Er4Ni7Ga6 (Im-3m)

The starting structure is that of Er4Ir7Ge6 (Im-3m), with Ir replaced by Ni, and Ge replaced by Ga.

VASP relaxed the atoms and the lattice in PBE, with PBE PAW potentials (Ni_pv, Ga_d, Er_3), a 520 eV cutoff, Gaussian smearing of 0.1 eV and 5×5×5 k-points along the computed cell's own vectors. The spins are collinear and spin–orbit coupling is left out, so no moment has an orbital part. An atom's moment is the part within a sphere round it, so the atoms' moments needn't add up to the cell's.

Computing times, on virtual CPUs of a shared server
Method | k-points | Work | Runs | Total CPU time
PBE (VASP) | 5×5×5 | 1 cell of 17 atoms, relaxed | 6 | 2.5 h
A total includes any relaxation, mostly from another method's geometry, and further runs for band edges, spin states, other properties or references, whose cells and meshes can differ.

The 4f electrons of Er are frozen in the core, as in Er³⁺, so no computed moment includes theirs. By Hund's rules the free ion has 9 μB, from spin and orbit together, and a crystal's field can lower that. The PBE formation energy is against the pure elements, each relaxed by the same method, and has no fitted corrections. In a test on known compounds, such values lay typically 0.05 eV per atom from measured enthalpies, and over 0.18 in one case of ten. It doesn't show whether the crystal is stable against other compounds.

The crystal is cubic (Im-3m). Its 17-atom cell in POSCAR format:
Er4Ni7Ga6
1.0
-4.0891 4.0891 4.0891
4.0891 -4.0891 4.0891
4.0891 4.0891 -4.0891
Ni Ga Er
7 6 4
Direct
0.75 0.25 0.5
0.75 0.5 0.25
0.5 0.25 0.75
0.25 0.5 0.75
0.25 0.75 0.5
0.5 0.75 0.25
0 0 0
0.6737 0.6737 0
0.3263 0 0.3263
0 0.3263 0.3263
0.3263 0.3263 0
0.6737 0 0.6737
0 0.6737 0.6737
0 0 0.5
0 0.5 0
0.5 0 0
0.5 0.5 0.5

Spin moments in μB, without the 4f electrons of Er, in the same order of atoms:
PBE: 0.00 0.00 0.00 0.00 0.00 0.00 0.00 0.00 0.00 0.00 0.00 0.00 0.00 0.00 0.00 0.00 0.00

Property | Method and value
Net spin moment of the 17-atom cell, without the 4f electrons of Er | PBE gives 0.00 μB
Formation energy | PBE gives −0.569 eV/atom
Volume | PBE gives 16.09 Å³ per atom

In PBE the state given has no atom with a moment of 0.1 μB or more, and no gap or one of under 0.1 eV. Its spins started with sizes of 1.5 μB on Ni. The crystal was first relaxed from a start with parallel spins, and two other patterns of signs were then tried at that geometry. Both ended with much the same moments as the first. An order that wasn't tried may lie lower. The relaxation kept the symmetry of the atoms and their starting spins. Any distortions of under 0.02 Å were then averaged out.